Relaxed structures from a DFT study of interstitial K in C (Fd-3m)

They can include metastable forms and reference structures, such as a clean host or a free molecule. Learned potentials proposed many of the starting structures, and made any amorphous part.

A periodic cell (C280K, charge +1, net moment 2 μB), relaxed in r2SCAN:
281
Lattice="0 -7.1195 10.6792 -7.1195 -10.6792 0 10.6792 0 -7.1195" pbc="T T T"
C 4 -10.247 -6.667
C 9.337 -1.328 -6.699
C 8.382 -3.882 -5.993
C 3.109 -9.355 -5.783
C 4.893 -7.573 -5.784
C 6.663 -5.786 -5.84
C 8.451 -0.445 -5.795
C 7.554 -4.816 -5.108
C 9.276 -3.111 -5.027
C 2.219 -10.247 -4.895
C 3.996 -8.47 -4.894
C 5.784 -6.678 -4.898
C 5.798 -3.123 -4.898
C 7.564 -1.333 -4.909
C 3.1 -11.148 -3.998
C 1.331 -9.357 -4.009
C 4.855 -9.389 -4
C 3.111 -7.576 -4.009
C 6.612 -7.63 -4.006
C 4.897 -5.796 -4.01
C 6.721 -4.027 -4.012
C 4.905 -2.234 -4.005
C 8.462 -2.23 -4.03
C 6.675 -0.453 -4.01
C 2.231 -12.026 -3.102
C 3.981 -10.264 -3.107
C 0.443 -10.248 -3.12
C 2.221 -8.469 -3.122
C 5.719 -8.524 -3.108
C 0.45 -6.683 -3.13
C 4.001 -6.688 -3.12
K 8.482 -5.746 -3.13
C 2.234 -4.897 -3.129
C 5.792 -4.927 -3.113
C 4.013 -3.123 -3.117
C 7.605 -3.095 -3.115
C 5.79 -1.343 -3.115
C 7.18 -7.058 -2.798
C -2.221 -11.135 -2.224
C 1.328 -11.134 -2.219
C 4.88 -11.137 -2.204
C -0.444 -9.362 -2.237
C 3.097 -9.362 -2.22
C 1.339 -7.577 -2.243
C 4.851 -7.593 -2.209
C -0.436 -5.791 -2.249
C 3.125 -5.792 -2.241
C 1.347 -4.005 -2.249
C 4.905 -4.013 -2.225
C 8.573 -3.821 -2.169
C 3.121 -2.231 -2.227
C 6.681 -2.225 -2.22
C 3.124 -12.843 -2.112
C 6.559 -5.847 -2.131
C 0.447 -8.478 -1.36
C -1.325 -6.689 -1.365
C 2.243 -6.684 -1.366
C 0.465 -4.897 -1.379
C 0.44 -12.01 -1.316
C 4.009 -11.981 -1.28
C 5.769 -10.256 -1.32
C -1.336 -10.246 -1.338
C 2.215 -10.243 -1.326
C -3.105 -8.466 -1.332
C 3.981 -8.474 -1.326
C 7.54 -8.53 -1.257
C 5.704 -6.697 -1.257
C 4.005 -4.902 -1.336
C 7.578 -4.878 -1.283
C 2.229 -3.118 -1.345
C 5.79 -3.119 -1.332
C 4.006 -1.343 -1.332
C 2.234 -13.692 -1.216
C -2.223 -9.361 -0.451
C -4.004 -7.574 -0.452
C -0.431 -7.596 -0.493
C -2.223 -5.792 -0.496
C 1.371 -5.797 -0.504
C -0.428 -3.992 -0.518
C 3.117 -4.008 -0.454
C 1.337 -2.229 -0.456
C 3.135 -14.66 -0.378
C 1.322 -12.862 -0.376
C 4.904 -12.894 -0.407
C -4.006 -11.135 -0.437
C -0.453 -11.124 -0.435
C 3.107 -11.106 -0.411
C 1.328 -9.353 -0.444
C 4.88 -9.352 -0.433
C 3.105 -7.573 -0.443
C 6.647 -7.583 -0.401
C 4.856 -5.79 -0.405
C 8.461 -5.769 -0.413
C 6.676 -3.992 -0.425
C 4.891 -2.229 -0.439
C 0.513 -6.725 0.332
C -1.314 -4.879 0.305
C -3.118 -10.245 0.449
C -4.894 -8.463 0.45
C -1.334 -8.478 0.417
C 2.224 -8.466 0.448
C -3.116 -6.684 0.409
C 2.231 -4.903 0.421
C 0.445 -3.119 0.412
C 2.218 -1.348 0.449
C 0.437 -13.78 0.479
C 4.015 -13.781 0.49
C -1.342 -12.017 0.455
C 2.216 -11.987 0.489
C 5.783 -12.014 0.463
C 0.438 -10.233 0.456
C 3.992 -10.228 0.464
C 5.764 -8.463 0.466
C 3.981 -6.678 0.466
C 7.555 -6.669 0.459
C 5.774 -4.895 0.462
C 9.352 -4.881 0.479
C 3.996 -3.122 0.451
C -0.321 -5.858 1.128
C -4.024 -12.916 1.346
C -5.795 -11.151 1.344
C -2.237 -11.132 1.343
C 4.881 -11.12 1.34
C -4.012 -9.358 1.339
C -0.456 -9.343 1.34
C 3.109 -9.341 1.349
C 6.661 -9.346 1.337
C -2.224 -7.583 1.282
C 1.343 -7.572 1.319
C 8.45 -7.551 1.33
C 3.103 -5.785 1.339
C 6.666 -5.78 1.347
C 1.328 -4.016 1.3
C 4.885 -4.003 1.347
C -0.456 -2.234 1.299
C 1.331 -14.676 1.359
C -0.457 -12.899 1.356
C 3.11 -12.892 1.364
C 1.327 -11.108 1.362
C 4.878 -7.566 1.351
C 10.239 -5.782 1.355
C -1.256 -6.688 2.015
C 0.45 -4.962 2.094
C 4.008 -15.577 2.244
C -1.346 -13.792 2.239
C 2.221 -13.789 2.245
C -6.703 -12.054 2.235
C -3.131 -12.027 2.235
C 0.437 -12.007 2.243
C 3.995 -12.008 2.237
C -4.912 -10.259 2.233
C -1.346 -10.238 2.232
C 2.215 -10.221 2.243
C 5.761 -10.231 2.213
C -3.118 -8.465 2.226
C 0.433 -8.44 2.229
C 3.992 -8.45 2.238
C 7.556 -8.432 2.201
C 2.221 -6.671 2.223
C 5.773 -6.671 2.232
C 9.343 -6.67 2.229
C -1.823 -5.385 2.242
C 3.993 -4.895 2.233
C 7.558 -4.891 2.237
C 2.19 -3.142 2.236
C -0.822 -4.381 2.694
C 1.33 -16.462 3.119
C -0.453 -14.683 3.124
C 3.113 -14.686 3.127
C -5.86 -12.98 3.142
C -2.236 -12.907 3.126
C 1.329 -12.9 3.129
C 4.884 -12.904 3.112
C -4.032 -11.152 3.124
C -0.454 -11.12 3.126
C 3.108 -11.117 3.128
C 6.646 -11.114 3.073
C -2.242 -9.353 3.118
C 1.324 -9.329 3.126
C 4.883 -9.341 3.118
C 8.443 -9.307 3.059
C 3.106 -7.558 3.122
C 6.666 -7.557 3.112
C -0.47 -7.518 3.112
C 1.329 -5.771 3.096
C 4.885 -5.781 3.122
C 3.102 -4.006 3.125
C 7.515 -10.166 3.892
C -1.341 -15.574 4.01
C 2.221 -15.578 4.01
C -3.123 -13.795 4.014
C 0.44 -13.795 4.012
C 4.002 -13.797 4.009
C -4.932 -12.053 4.027
C -1.342 -12.015 4.013
C 2.221 -12.01 4.013
C 5.765 -12.015 3.978
C -3.135 -10.256 4.016
C 0.436 -10.225 4.012
C 4.001 -10.23 4.012
C -1.371 -8.451 4.012
C 2.219 -8.444 4.013
C 5.77 -8.444 4.002
C 3.997 -6.67 4.011
C 7.559 -6.673 4.003
C 0.463 -6.629 4.008
C 2.22 -4.879 4.021
C -0.716 -4.276 4.141
C 0.391 -3.169 4.245
C -0.449 -16.466 4.894
C -2.229 -14.686 4.9
C 1.332 -14.688 4.896
C -4.005 -12.908 4.914
C -0.448 -12.905 4.898
C 3.114 -12.907 4.897
C -2.231 -11.129 4.902
C 1.332 -11.119 4.898
C 4.897 -11.129 4.894
C -4.033 -9.389 4.917
C -0.454 -9.333 4.899
C 3.113 -9.341 4.899
C 6.664 -9.33 4.872
C 1.336 -7.55 4.901
C 4.888 -7.561 4.896
C 3.112 -5.782 4.904
C -2.289 -7.676 4.989
C -0.265 -5.659 4.95
C 1.399 -3.989 5.008
C -3.112 -15.575 5.794
C 0.443 -15.581 5.782
C -4.855 -13.783 5.838
C -1.336 -13.798 5.785
C 2.224 -13.8 5.782
C -3.116 -12.016 5.792
C 0.445 -12.015 5.783
C 4.008 -12.018 5.782
C -1.341 -10.237 5.791
C 2.226 -10.231 5.784
C 4.008 -8.458 5.787
C 0.443 -8.441 5.784
C -1.322 -6.652 5.834
C 2.235 -6.673 5.803
C 5.783 -6.679 5.784
C 0.547 -4.881 5.903
C -2.222 -16.471 6.676
C -3.981 -14.685 6.706
C -0.444 -14.692 6.669
C -2.223 -12.908 6.675
C 1.339 -12.908 6.666
C -4.011 -11.134 6.687
C -0.443 -11.125 6.669
C 3.121 -11.126 6.669
C -2.231 -9.377 6.712
C 1.337 -9.339 6.67
C -0.434 -7.552 6.687
C 3.123 -7.57 6.681
C 1.378 -5.791 6.741
C -3.109 -17.361 7.57
C -4.866 -15.578 7.605
C -1.332 -15.585 7.559
C -3.102 -13.799 7.575
C -1.333 -12.017 7.554
C -3.121 -10.251 7.58
C 0.45 -10.229 7.551
C 2.23 -8.457 7.566
C -1.337 -8.449 7.567
C 0.459 -6.676 7.593
C -2.215 -14.695 8.449
C -2.228 -11.131 8.445
C -0.441 -9.335 8.439
C -3.989 -16.472 8.474
C -5.775 -14.685 8.481
C -4.005 -12.908 8.457
C 1.342 -7.571 8.467
C -3.121 -12.017 9.324
C -1.334 -10.219 9.306
C 0.448 -8.456 9.342
C -4.889 -17.362 9.357
C -4.893 -13.797 9.352
C -5.783 -16.474 10.247
C -0.446 -7.563 10.229

A periodic cell (C280K, charge -1, net moment 2 μB), relaxed in r2SCAN:
281
Lattice="0 -7.1195 10.6792 -7.1195 -10.6792 0 10.6792 0 -7.1195" pbc="T T T"
C 4.002 -10.239 -6.676
C 9.339 -1.316 -6.711
C 8.374 -3.903 -5.995
C 3.11 -9.344 -5.792
C 4.893 -7.568 -5.787
C 6.672 -5.789 -5.826
C 8.451 -0.427 -5.811
C 7.569 -4.833 -5.078
C 9.261 -3.097 -5.085
C 2.222 -10.231 -4.907
C 3.998 -8.462 -4.898
C 5.786 -6.681 -4.898
C 5.805 -3.123 -4.893
C 7.563 -1.307 -4.934
C 8.459 -2.185 -4.081
C 3.109 -11.121 -4.01
C 4.864 -9.374 -4.003
C 1.331 -9.348 -4.014
C 3.111 -7.571 -4.011
C 6.621 -7.62 -3.996
C 4.9 -5.796 -4.008
C 6.728 -4.026 -4.005
C 4.909 -2.234 -4.004
C 6.675 -0.445 -4.017
C 2.251 -11.985 -3.117
C 0.444 -10.24 -3.124
C 3.991 -10.244 -3.113
C 2.221 -8.463 -3.124
C 5.729 -8.509 -3.115
C 0.448 -6.681 -3.13
C 4.001 -6.688 -3.12
C 2.234 -4.898 -3.127
C 5.793 -4.931 -3.101
C 4.016 -3.124 -3.116
C 7.635 -3.051 -3.142
C 5.797 -1.344 -3.115
C 7.294 -6.956 -2.911
K 8.451 -5.425 -2.912
C 8.829 -3.563 -2.395
C -2.218 -11.134 -2.226
C 1.334 -11.123 -2.227
C 4.907 -11.101 -2.205
C -0.444 -9.358 -2.238
C 3.098 -9.356 -2.222
C 1.337 -7.574 -2.241
C 4.847 -7.603 -2.21
C -0.438 -5.791 -2.247
C 3.122 -5.792 -2.239
C 1.346 -4.007 -2.246
C 4.906 -4.016 -2.225
C 3.122 -2.23 -2.229
C 6.7 -2.231 -2.222
C 3.198 -12.757 -2.102
C 6.538 -5.885 -2.114
C 0.445 -8.474 -1.358
C -1.326 -6.688 -1.362
C 2.238 -6.682 -1.361
C 0.461 -4.898 -1.374
C 0.448 -12.009 -1.325
C 4.049 -11.927 -1.268
C -1.334 -10.243 -1.338
C 2.217 -10.235 -1.328
C 5.788 -10.231 -1.325
C -3.105 -8.463 -1.332
C 3.977 -8.474 -1.329
C 7.556 -8.499 -1.284
C 5.691 -6.726 -1.271
C 4.002 -4.904 -1.334
C 2.23 -3.118 -1.346
C 5.792 -3.128 -1.33
C 4.008 -1.342 -1.334
C 2.292 -13.641 -1.243
C 7.41 -4.99 -1.183
C -0.433 -7.592 -0.487
C -2.223 -5.793 -0.492
C 1.363 -5.796 -0.495
C -0.433 -3.998 -0.509
C 3.115 -4.008 -0.453
C 1.338 -2.227 -0.459
C 3.127 -14.66 -0.408
C 1.332 -12.868 -0.401
C 4.913 -12.884 -0.409
C -4.004 -11.132 -0.441
C -0.448 -11.125 -0.441
C 3.116 -11.088 -0.408
C -2.221 -9.356 -0.449
C 1.328 -9.349 -0.445
C 4.883 -9.345 -0.434
C -4 -7.571 -0.45
C 3.101 -7.573 -0.441
C 6.651 -7.586 -0.41
C 4.847 -5.799 -0.404
C 8.425 -5.787 -0.406
C 6.636 -4.023 -0.404
C 4.893 -2.232 -0.444
C 0.499 -6.72 0.347
C -1.322 -4.888 0.32
C -1.339 -12.019 0.448
C -3.117 -10.242 0.447
C -4.894 -8.459 0.446
C -1.333 -8.47 0.428
C 2.22 -8.463 0.45
C -3.111 -6.682 0.419
C 2.227 -4.899 0.426
C 0.446 -3.114 0.409
C 2.22 -1.343 0.445
C 0.435 -13.794 0.46
C 4.015 -13.785 0.474
C 2.219 -11.988 0.48
C 5.79 -12.009 0.463
C 0.44 -10.233 0.453
C 3.994 -10.218 0.467
C 5.768 -8.462 0.462
C 3.973 -6.679 0.468
C 7.556 -6.688 0.472
C 5.74 -4.894 0.488
C 9.334 -4.88 0.455
C 3.994 -3.12 0.451
C -0.345 -5.857 1.151
C 1.327 -14.676 1.345
C -4.022 -12.91 1.343
C -0.454 -12.904 1.345
C -5.793 -11.139 1.336
C -2.231 -11.13 1.338
C 4.882 -11.117 1.339
C -4.009 -9.353 1.336
C -0.451 -9.344 1.339
C 6.661 -9.347 1.335
C -2.223 -7.573 1.304
C 1.337 -7.572 1.325
C 4.878 -7.565 1.35
C 8.446 -7.564 1.338
C 3.093 -5.786 1.347
C 10.232 -5.777 1.339
C 1.325 -4.01 1.303
C -0.456 -2.221 1.281
C 3.112 -12.894 1.353
C 1.33 -11.111 1.356
C 3.109 -9.336 1.351
C 6.656 -5.785 1.353
C 4.865 -4.008 1.361
C -1.265 -6.683 2.075
C 0.441 -4.955 2.094
C 4.005 -15.573 2.232
C -1.349 -13.793 2.235
C 2.219 -13.789 2.234
C -6.697 -12.034 2.226
C -3.126 -12.02 2.23
C 0.438 -12.01 2.235
C 3.998 -12.01 2.232
C -4.907 -10.249 2.228
C -1.343 -10.236 2.229
C 2.218 -10.224 2.241
C 5.761 -10.232 2.211
C -3.121 -8.461 2.227
C 0.436 -8.446 2.232
C 3.991 -8.447 2.238
C 7.555 -8.439 2.206
C 2.209 -6.669 2.232
C 5.768 -6.671 2.236
C 9.341 -6.666 2.22
C 3.979 -4.892 2.243
C 7.554 -4.889 2.229
C 2.194 -3.128 2.236
C -1.832 -5.41 2.381
C -0.807 -4.341 2.663
C 1.328 -16.456 3.109
C -0.454 -14.681 3.12
C 3.112 -14.682 3.117
C -5.828 -12.932 3.141
C -2.235 -12.904 3.123
C 1.33 -12.901 3.121
C 4.888 -12.903 3.111
C -4.016 -11.134 3.122
C -0.452 -11.122 3.121
C 3.112 -11.121 3.125
C 6.644 -11.115 3.071
C -2.234 -9.347 3.116
C 1.33 -9.336 3.125
C 4.883 -9.34 3.117
C 8.441 -9.313 3.062
C 3.104 -7.559 3.125
C 6.664 -7.557 3.111
C -0.459 -7.536 3.122
C 1.308 -5.77 3.111
C 4.879 -5.781 3.125
C 3.093 -4.003 3.129
C 7.511 -10.178 3.893
C -1.344 -15.571 4.008
C 2.221 -15.572 4.001
C -3.125 -13.792 4.013
C 0.439 -13.793 4.006
C 4.003 -13.796 4.004
C -4.908 -12.022 4.018
C -1.341 -12.013 4.009
C 2.223 -12.013 4.009
C 5.774 -12.017 3.984
C -3.124 -10.241 4.011
C 0.439 -10.23 4.01
C 4.007 -10.235 4.012
C 2.23 -8.458 4.016
C -1.359 -8.45 4.008
C 5.769 -8.445 4.001
C 0.458 -6.662 4.03
C 3.992 -6.668 4.014
C 7.559 -6.663 3.993
C 2.206 -4.875 4.021
C -0.682 -3.919 3.989
C 0.464 -3.059 4.213
C -0.451 -16.461 4.89
C -2.231 -14.683 4.898
C 1.331 -14.684 4.891
C -4.003 -12.902 4.911
C -0.448 -12.904 4.895
C 3.116 -12.906 4.894
C -2.227 -11.124 4.9
C 1.334 -11.122 4.896
C 4.903 -11.131 4.895
C -4.017 -9.363 4.91
C -0.451 -9.338 4.897
C 3.121 -9.349 4.899
C 6.664 -9.329 4.868
C -2.275 -7.636 4.944
C 1.351 -7.573 4.898
C 4.886 -7.56 4.895
C 3.105 -5.78 4.903
C -0.276 -5.822 5.016
C 1.388 -3.984 4.987
C -3.116 -15.573 5.792
C 0.442 -15.576 5.778
C -4.859 -13.785 5.834
C -1.337 -13.795 5.783
C 2.224 -13.798 5.779
C -3.113 -12.012 5.79
C 0.446 -12.015 5.782
C 4.012 -12.021 5.783
C -1.338 -10.236 5.788
C 2.23 -10.236 5.785
C 0.446 -8.453 5.787
C 4.011 -8.46 5.789
C -1.308 -6.68 5.83
C 2.233 -6.675 5.801
C 5.781 -6.674 5.782
C 0.505 -4.898 5.86
C -2.224 -16.468 6.673
C -3.983 -14.682 6.704
C -0.445 -14.688 6.667
C -2.222 -12.905 6.674
C 1.339 -12.907 6.666
C -4.005 -11.126 6.684
C -0.442 -11.125 6.669
C 3.124 -11.129 6.669
C -2.229 -9.367 6.7
C 1.339 -9.344 6.671
C -0.444 -7.573 6.695
C 3.123 -7.569 6.679
C 1.371 -5.781 6.729
C -3.107 -17.36 7.569
C -4.869 -15.577 7.599
C -1.333 -15.582 7.557
C -3.102 -13.797 7.574
C -1.332 -12.016 7.554
C -3.118 -10.245 7.573
C 0.451 -10.234 7.554
C -1.335 -8.461 7.574
C 2.23 -8.457 7.565
C 0.454 -6.675 7.585
C -2.216 -14.693 8.449
C -2.227 -11.128 8.444
C -0.442 -9.342 8.443
C -3.989 -16.469 8.471
C -5.775 -14.682 8.473
C -4.002 -12.905 8.456
C 1.34 -7.567 8.46
C -3.12 -12.017 9.324
C -1.334 -10.224 9.312
C 0.448 -8.454 9.338
C -4.889 -17.359 9.352
C -4.891 -13.796 9.35
C -5.783 -16.468 10.238
C -0.446 -7.555 10.219

A periodic cell (C280K, charge -2, net moment 1 μB), relaxed in r2SCAN:
281
Lattice="0 -7.1195 10.6792 -7.1195 -10.6792 0 10.6792 0 -7.1195" pbc="T T T"
C 4.001 -10.237 -6.675
C 9.338 -1.314 -6.71
C 8.369 -3.911 -5.987
C 3.108 -9.341 -5.792
C 4.891 -7.568 -5.784
C 6.676 -5.793 -5.812
C 8.449 -0.423 -5.812
C 7.576 -4.842 -5.054
C 9.256 -3.095 -5.094
C 2.221 -10.227 -4.908
C 3.996 -8.463 -4.897
C 5.784 -6.688 -4.894
C 5.806 -3.124 -4.89
C 7.558 -1.301 -4.939
C 8.452 -2.174 -4.091
C 3.108 -11.114 -4.01
C 4.859 -9.377 -4
C 1.33 -9.345 -4.013
C 3.11 -7.57 -4.01
C 6.61 -7.63 -3.986
C 4.902 -5.796 -4.006
C 6.729 -4.026 -3.999
C 4.909 -2.234 -4.002
C 6.673 -0.442 -4.017
C 2.253 -11.971 -3.119
C 0.442 -10.237 -3.123
C 3.99 -10.242 -3.113
C 2.22 -8.461 -3.122
C 5.725 -8.512 -3.12
C 0.448 -6.679 -3.127
C 4.001 -6.687 -3.118
C 2.234 -4.898 -3.125
C 5.794 -4.928 -3.098
C 4.016 -3.123 -3.114
C 7.632 -3.048 -3.147
C 5.798 -1.344 -3.113
C 7.317 -6.929 -2.965
K 8.501 -5.377 -2.823
C 8.885 -3.485 -2.451
C -2.217 -11.133 -2.224
C 1.334 -11.117 -2.228
C 4.912 -11.093 -2.202
C -0.445 -9.355 -2.236
C 3.098 -9.353 -2.22
C 1.336 -7.572 -2.239
C 4.848 -7.602 -2.212
C -0.439 -5.789 -2.244
C 3.122 -5.791 -2.237
C 1.345 -4.007 -2.242
C 4.906 -4.015 -2.224
C 3.122 -2.229 -2.228
C 6.703 -2.232 -2.222
C 3.215 -12.733 -2.096
C 6.544 -5.887 -2.13
C 0.444 -8.471 -1.354
C -1.327 -6.687 -1.357
C 2.238 -6.68 -1.358
C 0.46 -4.897 -1.369
C 2.303 -13.632 -1.251
C 0.449 -12.008 -1.326
C 4.059 -11.915 -1.26
C -1.334 -10.241 -1.335
C 2.217 -10.231 -1.327
C 5.792 -10.225 -1.324
C -3.104 -8.462 -1.328
C 3.978 -8.471 -1.328
C 7.559 -8.489 -1.296
C 5.695 -6.722 -1.281
C 4.002 -4.902 -1.332
C 2.23 -3.117 -1.344
C 5.792 -3.129 -1.328
C 4.008 -1.341 -1.333
C 7.392 -4.997 -1.165
C -0.434 -7.59 -0.481
C -2.224 -5.792 -0.485
C 1.362 -5.795 -0.491
C -0.435 -3.999 -0.501
C 3.115 -4.007 -0.451
C 1.337 -2.226 -0.457
C 3.122 -14.661 -0.415
C 1.335 -12.867 -0.407
C 4.916 -12.882 -0.406
C -4.004 -11.131 -0.44
C -0.446 -11.124 -0.441
C 3.119 -11.082 -0.404
C -2.221 -9.354 -0.444
C 1.328 -9.347 -0.442
C 4.885 -9.341 -0.433
C -4 -7.57 -0.444
C 3.101 -7.571 -0.439
C 6.653 -7.582 -0.417
C 4.848 -5.798 -0.406
C 8.418 -5.791 -0.401
C 6.63 -4.027 -0.399
C 4.894 -2.231 -0.443
C -1.325 -4.89 0.33
C -1.339 -12.018 0.449
C -3.117 -10.242 0.449
C -4.895 -8.459 0.448
C -1.334 -8.466 0.435
C -3.111 -6.681 0.428
C 0.496 -6.716 0.354
C 2.226 -4.896 0.43
C 0.445 -3.113 0.412
C 2.219 -1.342 0.446
C 0.434 -13.794 0.457
C 4.014 -13.786 0.472
C 2.22 -11.987 0.479
C 5.792 -12.008 0.466
C 0.44 -10.232 0.454
C 3.995 -10.213 0.47
C 2.22 -8.46 0.452
C 5.771 -8.458 0.46
C 3.974 -6.676 0.468
C 7.557 -6.69 0.474
C 5.734 -4.892 0.493
C 9.332 -4.881 0.452
C 3.993 -3.119 0.453
C -0.349 -5.854 1.161
C 1.326 -14.676 1.342
C -4.021 -12.909 1.344
C -0.453 -12.904 1.344
C -5.794 -11.138 1.337
C -2.23 -11.129 1.339
C 4.883 -11.116 1.341
C -4.01 -9.353 1.339
C -0.45 -9.342 1.342
C 6.662 -9.345 1.335
C -2.225 -7.569 1.316
C 1.337 -7.571 1.329
C 4.879 -7.562 1.349
C 8.444 -7.567 1.341
C 3.092 -5.784 1.35
C 10.231 -5.777 1.338
C 1.324 -4.008 1.309
C -0.457 -2.219 1.282
C 3.112 -12.894 1.352
C 1.332 -11.11 1.356
C 3.11 -9.333 1.353
C 6.655 -5.785 1.354
C 4.861 -4.008 1.365
C -1.268 -6.675 2.091
C 0.438 -4.952 2.099
C 4.004 -15.573 2.232
C -1.35 -13.792 2.236
C 2.219 -13.789 2.232
C -6.697 -12.029 2.227
C -3.125 -12.017 2.231
C 0.438 -12.01 2.235
C 3.999 -12.01 2.234
C -4.908 -10.248 2.229
C -1.343 -10.235 2.23
C 2.22 -10.224 2.242
C 5.762 -10.232 2.213
C -3.127 -8.461 2.231
C 0.438 -8.445 2.235
C 3.992 -8.445 2.239
C 7.555 -8.441 2.209
C 2.207 -6.667 2.237
C 5.768 -6.67 2.237
C 9.34 -6.666 2.22
C 3.976 -4.889 2.247
C 7.553 -4.888 2.229
C 2.196 -3.122 2.239
C -1.834 -5.415 2.436
C -0.802 -4.332 2.666
C 1.327 -16.454 3.108
C -0.455 -14.68 3.12
C 3.111 -14.681 3.117
C -5.817 -12.914 3.144
C -2.234 -12.902 3.124
C 1.33 -12.9 3.121
C 4.89 -12.904 3.115
C -4.012 -11.128 3.123
C -0.451 -11.121 3.122
C 3.114 -11.121 3.126
C 6.643 -11.116 3.075
C -2.233 -9.344 3.117
C 1.333 -9.338 3.127
C 4.883 -9.34 3.117
C 8.439 -9.316 3.066
C 3.104 -7.558 3.127
C 6.663 -7.557 3.112
C -0.456 -7.539 3.124
C 1.305 -5.769 3.117
C 4.878 -5.78 3.127
C 3.091 -4.001 3.132
C 7.51 -10.183 3.898
C -0.669 -3.816 3.949
C -1.345 -15.569 4.01
C 2.22 -15.57 4
C -3.125 -13.79 4.015
C 0.439 -13.792 4.007
C 4.002 -13.797 4.005
C -4.9 -12.012 4.018
C -1.34 -12.011 4.01
C 2.223 -12.013 4.01
C 5.777 -12.019 3.992
C -3.122 -10.237 4.011
C 0.441 -10.229 4.012
C 4.01 -10.237 4.014
C 2.234 -8.462 4.019
C -1.356 -8.448 4.006
C 5.768 -8.445 4.002
C 0.458 -6.666 4.039
C 3.991 -6.667 4.016
C 7.558 -6.661 3.992
C 2.204 -4.872 4.022
C 0.485 -3.028 4.211
C -0.452 -16.459 4.891
C -2.232 -14.681 4.9
C 1.331 -14.683 4.891
C -4.001 -12.899 4.913
C -0.448 -12.902 4.896
C 3.116 -12.906 4.895
C -2.227 -11.122 4.9
C 1.335 -11.122 4.897
C 4.905 -11.131 4.898
C -4.016 -9.358 4.908
C 3.124 -9.351 4.9
C -0.45 -9.339 4.896
C 6.662 -9.329 4.868
C -2.279 -7.625 4.924
C 1.355 -7.579 4.897
C 4.885 -7.559 4.897
C 3.103 -5.778 4.904
C -0.266 -5.86 5.036
C 1.386 -3.98 4.982
C -3.117 -15.571 5.794
C 0.441 -15.573 5.78
C -4.858 -13.785 5.835
C -1.337 -13.793 5.785
C 2.224 -13.797 5.78
C -3.112 -12.01 5.791
C 0.446 -12.014 5.783
C 4.013 -12.021 5.786
C -1.337 -10.234 5.789
C 2.231 -10.237 5.787
C 0.447 -8.456 5.789
C 4.012 -8.459 5.791
C -1.304 -6.696 5.834
C 2.233 -6.675 5.802
C 5.779 -6.672 5.783
C 0.496 -4.902 5.849
C -2.226 -16.465 6.675
C -3.983 -14.68 6.706
C -0.446 -14.686 6.669
C -2.222 -12.904 6.677
C 1.338 -12.906 6.668
C -4.004 -11.123 6.685
C -0.442 -11.123 6.67
C 3.125 -11.129 6.671
C -2.23 -9.364 6.698
C 1.339 -9.345 6.672
C -0.448 -7.58 6.7
C 3.123 -7.568 6.681
C 1.37 -5.777 6.728
C -3.107 -17.359 7.571
C -4.868 -15.577 7.601
C -1.334 -15.58 7.56
C -3.102 -13.796 7.576
C -1.332 -12.015 7.557
C -3.117 -10.243 7.573
C 0.451 -10.234 7.557
C -1.336 -8.465 7.578
C 2.23 -8.456 7.566
C 0.453 -6.675 7.584
C -2.227 -11.128 8.447
C -0.443 -9.345 8.447
C -3.989 -16.468 8.473
C -5.775 -14.681 8.473
C -2.216 -14.691 8.452
C -4.001 -12.904 8.46
C 1.339 -7.566 8.461
C -3.12 -12.016 9.328
C -1.334 -10.226 9.317
C 0.447 -8.453 9.339
C -4.89 -17.359 9.354
C -4.891 -13.796 9.353
C -5.784 -16.466 10.239
C -0.448 -7.553 10.22
